Relaxed structures: MgCdZn3S5

Biaxial strain was applied to MgCdZn3S5 in the (0001) plane. Positive strain is tensile. Indices refer to the conventional cell of the ordered crystal (R3m). The atoms and the rest of the lattice relaxed, so that the only stress is the imposed one.

MgCdZn3S5 (R3m), relaxed in r2SCAN+D4:
{"group": "R3m", "cell": {"a": 3.889, "c": 48.169}, "sites": [["Cd", "3a", 0, 0, 0.5971], ["Mg", "3a", 0, 0, 0.0032], ["S", "3a", 0, 0, 0.148], ["S", "3a", 0, 0, 0.3544], ["S", "3a", 0, 0, 0.5449], ["S", "3a", 0, 0, 0.7513], ["S", "3a", 0, 0, 0.9527], ["Zn", "3a", 0, 0, 0.1962], ["Zn", "3a", 0, 0, 0.4027], ["Zn", "3a", 0, 0, 0.7995]]}

MgCdZn3S5 (R3m), -2% biaxial strain in the (0001) plane, relaxed in r2SCAN:
{"group": "R3m", "cell": {"a": 3.826, "c": 48.989}, "sites": [["Cd", "3a", 0, 0, 0.4034], ["Mg", "3a", 0, 0, 0.9972], ["S", "3a", 0, 0, 0.0469], ["S", "3a", 0, 0, 0.2483], ["S", "3a", 0, 0, 0.4548], ["S", "3a", 0, 0, 0.645], ["S", "3a", 0, 0, 0.8516], ["Zn", "3a", 0, 0, 0.2009], ["Zn", "3a", 0, 0, 0.5976], ["Zn", "3a", 0, 0, 0.8042]]}

MgCdZn3S5 (R3m), -2% biaxial strain in the (0001) plane, relaxed in PBEsol:
{"group": "R3m", "cell": {"a": 3.803, "c": 48.744}, "sites": [["Cd", "3a", 0, 0, 0.5963], ["Mg", "3a", 0, 0, 0.0026], ["S", "3a", 0, 0, 0.1485], ["S", "3a", 0, 0, 0.3552], ["S", "3a", 0, 0, 0.5452], ["S", "3a", 0, 0, 0.7518], ["S", "3a", 0, 0, 0.9527], ["Zn", "3a", 0, 0, 0.1959], ["Zn", "3a", 0, 0, 0.4026], ["Zn", "3a", 0, 0, 0.7992]]}

MgCdZn3S5 (R3m), -2% biaxial strain in the (0001) plane, relaxed in r2SCAN+D4:
{"group": "R3m", "cell": {"a": 3.811, "c": 48.842}, "sites": [["Cd", "3a", 0, 0, 0.5965], ["Mg", "3a", 0, 0, 0.0028], ["S", "3a", 0, 0, 0.1484], ["S", "3a", 0, 0, 0.355], ["S", "3a", 0, 0, 0.5452], ["S", "3a", 0, 0, 0.7517], ["S", "3a", 0, 0, 0.9532], ["Zn", "3a", 0, 0, 0.1958], ["Zn", "3a", 0, 0, 0.4024], ["Zn", "3a", 0, 0, 0.7991]]}

MgCdZn3S5 (R3m), -1% biaxial strain in the (0001) plane, relaxed in r2SCAN:
{"group": "R3m", "cell": {"a": 3.865, "c": 48.657}, "sites": [["Cd", "3a", 0, 0, 0.5969], ["Mg", "3a", 0, 0, 0.003], ["S", "3a", 0, 0, 0.1482], ["S", "3a", 0, 0, 0.3547], ["S", "3a", 0, 0, 0.545], ["S", "3a", 0, 0, 0.7515], ["S", "3a", 0, 0, 0.9529], ["Zn", "3a", 0, 0, 0.196], ["Zn", "3a", 0, 0, 0.4025], ["Zn", "3a", 0, 0, 0.7993]]}

MgCdZn3S5 (R3m), -1% biaxial strain in the (0001) plane, relaxed in PBEsol:
{"group": "R3m", "cell": {"a": 3.842, "c": 48.398}, "sites": [["Cd", "3a", 0, 0, 0.5966], ["Mg", "3a", 0, 0, 0.0028], ["S", "3a", 0, 0, 0.1483], ["S", "3a", 0, 0, 0.3549], ["S", "3a", 0, 0, 0.545], ["S", "3a", 0, 0, 0.7516], ["S", "3a", 0, 0, 0.9525], ["Zn", "3a", 0, 0, 0.1961], ["Zn", "3a", 0, 0, 0.4027], ["Zn", "3a", 0, 0, 0.7994]]}

MgCdZn3S5 (R3m), -1% biaxial strain in the (0001) plane, relaxed in r2SCAN+D4:
{"group": "R3m", "cell": {"a": 3.85, "c": 48.504}, "sites": [["Cd", "3a", 0, 0, 0.4032], ["Mg", "3a", 0, 0, 0.997], ["S", "3a", 0, 0, 0.047], ["S", "3a", 0, 0, 0.2485], ["S", "3a", 0, 0, 0.455], ["S", "3a", 0, 0, 0.6453], ["S", "3a", 0, 0, 0.8518], ["Zn", "3a", 0, 0, 0.2007], ["Zn", "3a", 0, 0, 0.5975], ["Zn", "3a", 0, 0, 0.804]]}

MgCdZn3S5 (R3m), +1% biaxial strain in the (0001) plane, relaxed in r2SCAN:
{"group": "R3m", "cell": {"a": 3.943, "c": 48.002}, "sites": [["Cd", "3a", 0, 0, 0.4024], ["Mg", "3a", 0, 0, 0.9967], ["S", "3a", 0, 0, 0.0475], ["S", "3a", 0, 0, 0.249], ["S", "3a", 0, 0, 0.4552], ["S", "3a", 0, 0, 0.6459], ["S", "3a", 0, 0, 0.8521], ["Zn", "3a", 0, 0, 0.2004], ["Zn", "3a", 0, 0, 0.5973], ["Zn", "3a", 0, 0, 0.8035]]}

MgCdZn3S5 (R3m), +1% biaxial strain in the (0001) plane, relaxed in PBEsol:
{"group": "R3m", "cell": {"a": 3.919, "c": 47.716}, "sites": [["Cd", "3a", 0, 0, 0.5973], ["Mg", "3a", 0, 0, 0.0032], ["S", "3a", 0, 0, 0.1479], ["S", "3a", 0, 0, 0.3543], ["S", "3a", 0, 0, 0.5448], ["S", "3a", 0, 0, 0.7511], ["S", "3a", 0, 0, 0.9521], ["Zn", "3a", 0, 0, 0.1966], ["Zn", "3a", 0, 0, 0.4029], ["Zn", "3a", 0, 0, 0.7998]]}

MgCdZn3S5 (R3m), +1% biaxial strain in the (0001) plane, relaxed in r2SCAN+D4:
{"group": "R3m", "cell": {"a": 3.928, "c": 47.838}, "sites": [["Cd", "3a", 0, 0, 0.4025], ["Mg", "3a", 0, 0, 0.9967], ["S", "3a", 0, 0, 0.0475], ["S", "3a", 0, 0, 0.2489], ["S", "3a", 0, 0, 0.4553], ["S", "3a", 0, 0, 0.6459], ["S", "3a", 0, 0, 0.8521], ["Zn", "3a", 0, 0, 0.2003], ["Zn", "3a", 0, 0, 0.5972], ["Zn", "3a", 0, 0, 0.8035]]}

MgCdZn3S5 (R3m), +2% biaxial strain in the (0001) plane, relaxed in r2SCAN:
{"group": "R3m", "cell": {"a": 3.982, "c": 47.682}, "sites": [["Cd", "3a", 0, 0, 0.4021], ["Mg", "3a", 0, 0, 0.9965], ["S", "3a", 0, 0, 0.0477], ["S", "3a", 0, 0, 0.2492], ["S", "3a", 0, 0, 0.4553], ["S", "3a", 0, 0, 0.6462], ["S", "3a", 0, 0, 0.8523], ["Zn", "3a", 0, 0, 0.2002], ["Zn", "3a", 0, 0, 0.5972], ["Zn", "3a", 0, 0, 0.8033]]}

MgCdZn3S5 (R3m), +2% biaxial strain in the (0001) plane, relaxed in PBEsol:
{"group": "R3m", "cell": {"a": 3.958, "c": 47.385}, "sites": [["Cd", "3a", 0, 0, 0.4023], ["Mg", "3a", 0, 0, 0.9967], ["S", "3a", 0, 0, 0.0482], ["S", "3a", 0, 0, 0.2491], ["S", "3a", 0, 0, 0.4553], ["S", "3a", 0, 0, 0.646], ["S", "3a", 0, 0, 0.8522], ["Zn", "3a", 0, 0, 0.2], ["Zn", "3a", 0, 0, 0.597], ["Zn", "3a", 0, 0, 0.8032]]}

MgCdZn3S5 (R3m), +2% biaxial strain in the (0001) plane, relaxed in r2SCAN+D4:
{"group": "R3m", "cell": {"a": 3.967, "c": 47.511}, "sites": [["Cd", "3a", 0, 0, 0.4022], ["Mg", "3a", 0, 0, 0.9965], ["S", "3a", 0, 0, 0.0477], ["S", "3a", 0, 0, 0.2492], ["S", "3a", 0, 0, 0.4554], ["S", "3a", 0, 0, 0.6462], ["S", "3a", 0, 0, 0.8523], ["Zn", "3a", 0, 0, 0.2002], ["Zn", "3a", 0, 0, 0.5972], ["Zn", "3a", 0, 0, 0.8033]]}

MgCdZn3S5 (R3m), +2% biaxial strain in the (0001) plane, other dimensions held, relaxed in r2SCAN:
{"group": "R3m", "cell": {"a": 3.982, "c": 48.33}, "sites": [["Cd", "3a", 0, 0, 0.4023], ["Mg", "3a", 0, 0, 0.9967], ["S", "3a", 0, 0, 0.0476], ["S", "3a", 0, 0, 0.249], ["S", "3a", 0, 0, 0.4551], ["S", "3a", 0, 0, 0.646], ["S", "3a", 0, 0, 0.8521], ["Zn", "3a", 0, 0, 0.2004], ["Zn", "3a", 0, 0, 0.5974], ["Zn", "3a", 0, 0, 0.8035]]}

MgCdZn3S5 (R3m), +2% biaxial strain in the (0001) plane, other dimensions held, relaxed in PBEsol:
{"group": "R3m", "cell": {"a": 3.958, "c": 48.054}, "sites": [["Cd", "3a", 0, 0, 0.4025], ["Mg", "3a", 0, 0, 0.9968], ["S", "3a", 0, 0, 0.0481], ["S", "3a", 0, 0, 0.2489], ["S", "3a", 0, 0, 0.4552], ["S", "3a", 0, 0, 0.6457], ["S", "3a", 0, 0, 0.8521], ["Zn", "3a", 0, 0, 0.2002], ["Zn", "3a", 0, 0, 0.5971], ["Zn", "3a", 0, 0, 0.8034]]}

MgCdZn3S5 (R3m), +2% biaxial strain in the (0001) plane, other dimensions held, relaxed in r2SCAN+D4:
{"group": "R3m", "cell": {"a": 3.967, "c": 48.169}, "sites": [["Cd", "3a", 0, 0, 0.4024], ["Mg", "3a", 0, 0, 0.9967], ["S", "3a", 0, 0, 0.0476], ["S", "3a", 0, 0, 0.249], ["S", "3a", 0, 0, 0.4552], ["S", "3a", 0, 0, 0.6459], ["S", "3a", 0, 0, 0.8521], ["Zn", "3a", 0, 0, 0.2003], ["Zn", "3a", 0, 0, 0.5973], ["Zn", "3a", 0, 0, 0.8035]]}
